Relaxed structures: Rh2Sn

In Rh2Sn, a fraction x of the Rh atoms was replaced by Ir. Every composition used one cell of 12 atoms with 8 of these sites, and the atoms and the lattice relaxed.

Rh2Sn (Pnma), relaxed in r2SCAN:
{"group": "Pnma", "cell": {"a": 5.547, "b": 4.224, "c": 8.051}, "sites": [["Rh", "4c", 0.0479, 0.25, 0.7755], ["Rh", "4c", 0.1671, 0.25, 0.4306], ["Sn", "4c", 0.1894, 0.25, 0.1015]]}

Rh2Sn (Pnma), relaxed in HSE06:
{"group": "Pnma", "cell": {"a": 5.562, "b": 4.154, "c": 8.057}, "sites": [["Rh", "4c", 0.0574, 0.25, 0.7747], ["Rh", "4c", 0.1599, 0.25, 0.4287], ["Sn", "4c", 0.1853, 0.25, 0.1016]]}

Ir3Rh5Sn4 (Pm), relaxed in PBEsol:
{"group": "Pm", "cell": {"a": 5.574, "b": 4.144, "c": 8.113, "beta": 90.27}, "sites": [["Ir", "1a", 0.8493, 0, 0.4292], ["Ir", "1b", 0.1507, 0.5, 0.5715], ["Ir", "1b", 0.6561, 0.5, 0.9283], ["Rh", "1a", 0.3449, 0, 0.0709], ["Rh", "1a", 0.435, 0, 0.7284], ["Rh", "1a", 0.937, 0, 0.7709], ["Rh", "1b", 0.0629, 0.5, 0.2302], ["Rh", "1b", 0.5651, 0.5, 0.271], ["Sn", "1a", 0.3271, 0, 0.3966], ["Sn", "1a", 0.8233, 0, 0.1012], ["Sn", "1b", 0.1774, 0.5, 0.9009], ["Sn", "1b", 0.6712, 0.5, 0.6008]]}

Ir3Rh5Sn4 (Pm), relaxed in HSE06:
{"group": "Pm", "cell": {"a": 5.589, "b": 4.146, "c": 8.1, "beta": 90.17}, "sites": [["Ir", "1a", 0.8463, 0, 0.4283], ["Ir", "1b", 0.154, 0.5, 0.5719], ["Ir", "1b", 0.6579, 0.5, 0.9282], ["Rh", "1a", 0.3437, 0, 0.0716], ["Rh", "1a", 0.4354, 0, 0.7268], ["Rh", "1a", 0.9368, 0, 0.7725], ["Rh", "1b", 0.0625, 0.5, 0.2274], ["Rh", "1b", 0.5642, 0.5, 0.2737], ["Sn", "1a", 0.3224, 0, 0.3962], ["Sn", "1a", 0.8197, 0, 0.1017], ["Sn", "1b", 0.1813, 0.5, 0.9001], ["Sn", "1b", 0.6758, 0.5, 0.6015]]}

IrRhSn (Pnma), relaxed in PBEsol:
{"group": "Pnma", "cell": {"a": 5.588, "b": 4.131, "c": 8.139}, "sites": [["Ir", "4c", 0.1499, 0.25, 0.4283], ["Rh", "4c", 0.0681, 0.25, 0.7696], ["Sn", "4c", 0.1707, 0.25, 0.1009]]}

IrRhSn (Pnma), relaxed in HSE06:
{"group": "Pnma", "cell": {"a": 5.594, "b": 4.142, "c": 8.117}, "sites": [["Ir", "4c", 0.1539, 0.25, 0.4278], ["Rh", "4c", 0.0661, 0.25, 0.772], ["Sn", "4c", 0.176, 0.25, 0.1015]]}

Ir3RhSn2 (Pmn21), relaxed in PBEsol:
{"group": "Pmn2_1", "cell": {"a": 4.109, "b": 5.619, "c": 8.183}, "sites": [["Ir", "2a", 0, 0.327, 0.7333], ["Ir", "2a", 0, 0.3917, 0.0748], ["Ir", "2a", 0, 0.8892, 0.4238], ["Rh", "2a", 0, 0.8273, 0.7682], ["Sn", "2a", 0, 0.4124, 0.4018], ["Sn", "2a", 0, 0.9175, 0.0981]]}

Ir3RhSn2 (Pmn21), relaxed in HSE06:
{"group": "Pmn2_1", "cell": {"a": 4.117, "b": 5.611, "c": 8.177}, "sites": [["Ir", "2a", 0, 0.3271, 0.7322], ["Ir", "2a", 0, 0.3926, 0.0762], ["Ir", "2a", 0, 0.8945, 0.4229], ["Rh", "2a", 0, 0.8282, 0.7689], ["Sn", "2a", 0, 0.4177, 0.4016], ["Sn", "2a", 0, 0.9188, 0.0983]]}

Ir2Sn (Pnma), relaxed in r2SCAN:
{"group": "Pnma", "cell": {"a": 5.683, "b": 4.109, "c": 8.243}, "sites": [["Ir", "4c", 0.0838, 0.25, 0.7677], ["Ir", "4c", 0.1302, 0.25, 0.4195], ["Sn", "4c", 0.162, 0.25, 0.095]]}

Ir2Sn (Pnma), relaxed in PBEsol:
{"group": "Pnma", "cell": {"a": 5.658, "b": 4.092, "c": 8.218}, "sites": [["Ir", "4c", 0.0844, 0.25, 0.7664], ["Ir", "4c", 0.1297, 0.25, 0.4199], ["Sn", "4c", 0.1601, 0.25, 0.0948]]}

Ir2Sn (Pnma), relaxed in HSE06:
{"group": "Pnma", "cell": {"a": 5.643, "b": 4.098, "c": 8.216}, "sites": [["Ir", "4c", 0.0844, 0.25, 0.7669], ["Ir", "4c", 0.1339, 0.25, 0.4195], ["Sn", "4c", 0.1629, 0.25, 0.0953]]}
